Relaxed structures: W2Co

In W2Co, every Co atom was replaced by Ni or Pt. Each began in the structure of W2Co, and the atoms and the lattice relaxed within its symmetry.

W2Co (I4/mcm), relaxed in N12 (VASP):
{"group": "I4/mcm", "cell": {"a": 5.928, "c": 4.735}, "sites": [["Co", "4a", 0, 0, 0.25], ["W", "8h", 0.1599, 0.3401, 0.5]]}

W2Co (I4/mcm), relaxed in HSE06 (our DFT code):
{"group": "I4/mcm", "cell": {"a": 5.907, "c": 4.752}, "sites": [["Co", "4a", 0, 0, 0.25], ["W", "8h", 0.1587, 0.3413, 0.5]]}

W2Co (I4/mcm), relaxed in AM05 (SIESTA):
{"group": "I4/mcm", "cell": {"a": 5.916, "c": 4.718}, "sites": [["Co", "4a", 0, 0, 0.25], ["W", "8h", 0.1594, 0.3406, 0.5]]}

W2Ni (I4/mcm), relaxed in HSE06 (our DFT code):
{"group": "I4/mcm", "cell": {"a": 5.961, "c": 4.7}, "sites": [["Ni", "4a", 0, 0, 0.25], ["W", "8h", 0.1566, 0.3434, 0.5]]}

W2Ni (I4/mcm), relaxed in AM05 (SIESTA):
{"group": "I4/mcm", "cell": {"a": 5.936, "c": 4.71}, "sites": [["Ni", "4a", 0, 0, 0.25], ["W", "8h", 0.1579, 0.3421, 0.5]]}

W2Pt (I4/mcm), relaxed in PBEsol (our DFT code):
{"group": "I4/mcm", "cell": {"a": 6.185, "c": 5.044}, "sites": [["Pt", "4a", 0, 0, 0.25], ["W", "8h", 0.1415, 0.3585, 0.5]]}

W2Pt (I4/mcm), relaxed in N12 (VASP):
{"group": "I4/mcm", "cell": {"a": 6.192, "c": 5.034}, "sites": [["Pt", "4a", 0, 0, 0.25], ["W", "8h", 0.1412, 0.3588, 0.5]]}

W2Pt (I4/mcm), relaxed in HSE06 (our DFT code):
{"group": "I4/mcm", "cell": {"a": 6.195, "c": 5.059}, "sites": [["Pt", "4a", 0, 0, 0.25], ["W", "8h", 0.139, 0.361, 0]]}

W2Pt (I4/mcm), relaxed in AM05 (SIESTA):
{"group": "I4/mcm", "cell": {"a": 6.175, "c": 5.041}, "sites": [["Pt", "4a", 0, 0, 0.25], ["W", "8h", 0.142, 0.358, 0.5]]}

W2Pt (I4/mcm), held on the lattice of W2Co, relaxed in r2SCAN (our DFT code):
{"group": "I4/mcm", "cell": {"a": 5.94, "c": 4.742}, "sites": [["Pt", "4a", 0, 0, 0.25], ["W", "8h", 0.1434, 0.3566, 0.5]]}

W2Pt (I4/mcm), held on the lattice of W2Co, relaxed in PBEsol (our DFT code):
{"group": "I4/mcm", "cell": {"a": 5.922, "c": 4.719}, "sites": [["Pt", "4a", 0, 0, 0.25], ["W", "8h", 0.1441, 0.3559, 0.5]]}

W2Pt (I4/mcm), held on the lattice of W2Co, relaxed in HSE06 (our DFT code):
{"group": "I4/mcm", "cell": {"a": 5.907, "c": 4.752}, "sites": [["Pt", "4a", 0, 0, 0.25], ["W", "8h", 0.1427, 0.3573, 0.5]]}

W2Pt (I4/mcm), held on the lattice of W2Co, relaxed in AM05 (SIESTA):
{"group": "I4/mcm", "cell": {"a": 5.916, "c": 4.718}, "sites": [["Pt", "4a", 0, 0, 0.25], ["W", "8h", 0.1443, 0.3557, 0.5]]}
